Relaxed structures: NbRu2Ti

Films of NbRu2Ti with (110) faces were cut to different thicknesses. Each has the bulk's composition, and bare surfaces. The in-plane lattice was held at the bulk's, and all atoms relaxed.

The (110) surface of NbRu2Ti (Fm-3m), 4.4 Å film, relaxed in PBEsol (VASP):
8
Lattice="4.3746 0 0 0 6.1866 0 0 0 15.1873" pbc="T T F"
Nb 2.187 0 6.512
Ti 2.187 3.093 6.511
Ru 0 1.545 6.668
Ru 0 4.641 6.668
Ru 2.187 1.548 8.519
Ru 2.187 4.639 8.519
Ti 0 0 8.677
Nb 0 3.093 8.675

The (110) surface of NbRu2Ti (Fm-3m), 6.6 Å film, relaxed in PBEsol (VASP):
12
Lattice="4.3746 0 0 0 6.1866 0 0 0 17.3746" pbc="T T F"
Nb 2.187 0 6.464
Ti 2.187 3.093 6.45
Ru 0 1.534 6.652
Ru 0 4.653 6.652
Ti 0 0 8.687
Ru 2.187 1.543 8.687
Nb 0 3.093 8.687
Ru 2.187 4.644 8.687
Ru 0 1.534 10.723
Ru 0 4.653 10.723
Nb 2.187 0 10.911
Ti 2.187 3.093 10.925

The (110) surface of NbRu2Ti (Fm-3m), 8.7 Å film, relaxed in PBEsol (VASP):
16
Lattice="4.3746 0 0 0 6.1866 0 0 0 19.5619" pbc="T T F"
Nb 2.187 0 6.43
Ti 2.187 3.093 6.433
Ru 0 1.532 6.669
Ru 0 4.654 6.669
Ti 0 0 8.642
Ru 2.187 1.544 8.669
Nb 0 3.093 8.668
Ru 2.187 4.643 8.669
Nb 2.187 0 10.894
Ru 0 1.55 10.893
Ti 2.187 3.093 10.919
Ru 0 4.637 10.893
Ru 2.187 1.561 12.893
Ru 2.187 4.626 12.893
Ti 0 0 13.129
Nb 0 3.093 13.132
